Monoclinic Ta4Nb2C5N from first principles

Ta4Nb2C5N was built from Ta2NbN3 (Amm2; itself made from TaN by substitution) by replacing 83.3% of the N by C in an ordered pattern.

The DFT code relaxed the cell in r2SCAN, with the DFT code's soft PAW datasets, plane waves to 500 eV, Gaussian smearing of 0.1 eV. A copy was also relaxed with the hybrid HSE06 and PBEsol.

Computing times, on virtual CPUs of a shared Intel Xeon server
Method | k-points | One run
r2SCAN | 8×8×4 | 3.2 min on 1 CPU
PBEsol | 8×8×4 | 1.7 min on 1 CPU
HSE06 | 8×8×4 | 1.9 min on 6 CPUs
HISS | 8×8×4 | 3.8 min on 6 CPUs
One run is the wall time to compute the 12-atom cell from scratch, at fixed geometry with those k-points, plus any analysis of its bands, orbitals and charges, which differs between methods.

The formation energy's elemental references include diamond-cubic C. HSE06 tends to make a metal's bands too wide and its moments too large, so a GGA is often nearer to measurement. The density of states is a broadened average over interpolated bands, and can be 20% or more from the value at the Fermi level itself.

data_Ta4Nb2C5N
_symmetry_space_group_name_H-M 'Cm'
_symmetry_Int_Tables_number 8
_cell_length_a 6.063
_cell_length_b 5.727
_cell_length_c 8.024
_cell_angle_alpha 90
_cell_angle_beta 100.92
_cell_angle_gamma 90
loop_
_atom_site_label
_atom_site_fract_x
_atom_site_fract_y
_atom_site_fract_z
C1 0.225 0 0.8929
C2 0.7218 0 0.8938
C3 0.8898 0 0.5512
C4 0.3854 0 0.5504
N1 0.0566 0 0.2247
C5 0.5548 0 0.2213
Nb1 0.1666 0.2499 0.6659
Ta1 0.4999 0.2483 0.9999
Ta2 0.3335 0.2497 0.3338

At 0 K, r2SCAN finds no imaginary vibration at the zone centre. Its r2SCAN energy of mixing from Ta2NbN3 and Ta2NbC3 in the Amm2 structure is −4 meV/atom.

Property | Method and value
Formation energy (eV/atom) | r2SCAN gives −0.464, HSE06 gives −0.424, PBEsol gives −0.431
Volume per atom (Å³) | r2SCAN gives 11.40, HSE06 gives 11.27, PBEsol gives 11.20
Bulk modulus (GPa) | PBEsol gives 309
Density of states within 0.4 eV of E_F (states/eV per atom) | r2SCAN gives 0.66, HSE06 gives 0.53, PBEsol gives 0.68

It has no band gap in r2SCAN, and the states at the Fermi level are mainly Ta d and Nb d. It has none in HSE06 or HISS either.